Relaxed structures: HfZrTi2O8

One point defect at a time was put into HfZrTi2O8: O vacancy (site 4 of 4); Ti vacancy (site 1 of 2). The perfect cell has 24 atoms. Its lattice was held, and the atoms relaxed.

HfZrTi2O8 (Cmm2), relaxed in PBE (VASP):
{"group": "Cmm2", "cell": {"a": 6.732, "b": 6.746, "c": 6.224}, "sites": [["Hf", "2b", 0, 0.5, 0.9972], ["O", "4d", 0.1916, 0, 0.9859], ["O", "4d", 0.1982, 0, 0.5149], ["O", "4e", 0, 0.3025, 0.7374], ["O", "4e", 0, 0.3106, 0.2615], ["Ti", "2a", 0, 0, 0.7428], ["Ti", "2b", 0, 0.5, 0.5083], ["Zr", "2a", 0, 0, 0.2522]]}

A neutral O vacancy (site 4 of 4) in HfZrTi2O8 (Cmm2), 24-atom cell, spin-polarized, relaxed in PBE (VASP):
23
Lattice="6.7315 0 0 0 -6.7457 0 -3.3658 3.3729 -6.224" pbc="T T T"
Hf 0.046 -3.373 -6.186
O 1.302 0 -6.197
Hf 3.377 0 -6.19
O -2.019 -3.373 -6.127
O -1.308 0 -6.089
Ti 3.34 -3.373 -4.772
O 3.318 -1.373 -4.614
Ti -0.01 0 -4.574
O 3.318 1.373 -4.614
O 0.068 -2.069 -4.549
O 0.068 2.069 -4.549
O -1.329 0 -3.159
O 1.377 0 -3.243
Ti -0.287 -3.373 -3.142
O 4.636 -3.373 -3.15
Ti 3.366 0 -3.142
O 0.1 -4.635 -1.657
O 0.1 -2.11 -1.657
O 3.306 -5.443 -1.607
O 3.306 -1.303 -1.607
Zr 0.112 0 -1.622
Zr 3.344 -3.373 -1.463
O 5.462 0 -0.019

A neutral Ti vacancy (site 1 of 2) in HfZrTi2O8 (Cmm2), 24-atom cell, spin-polarized, relaxed in PBE (VASP):
23
Lattice="6.7315 0 0 0 -6.7457 0 -3.3658 3.3729 -6.224" pbc="T T T"
O 1.25 -0.145 -6.158
Hf 0.01 -3.088 -6.146
O -1.403 -0.137 -6.074
Hf 3.336 -0.98 -5.986
O 3.403 0.734 -4.833
O -0.015 2.084 -4.798
Ti 0.071 0.222 -4.73
O -0.004 -1.939 -4.45
O 3.322 -1.704 -3.989
O 1.359 0.076 -3.252
O -1.357 0.053 -3.162
O 4.778 -3.473 -3.122
Ti 3.474 0.063 -3.072
O 1.817 -3.512 -3.025
Ti -0.072 -3.181 -3.029
O -0.015 -4.712 -1.83
Zr 3.349 -3.174 -1.78
O 3.344 -5.338 -1.703
Zr 0.073 -0.124 -1.575
O -0.076 -2.107 -1.534
O 3.297 -1.158 -1.416
O 5.424 -6.143 -0.161
O 1.314 -6.108 -0.103
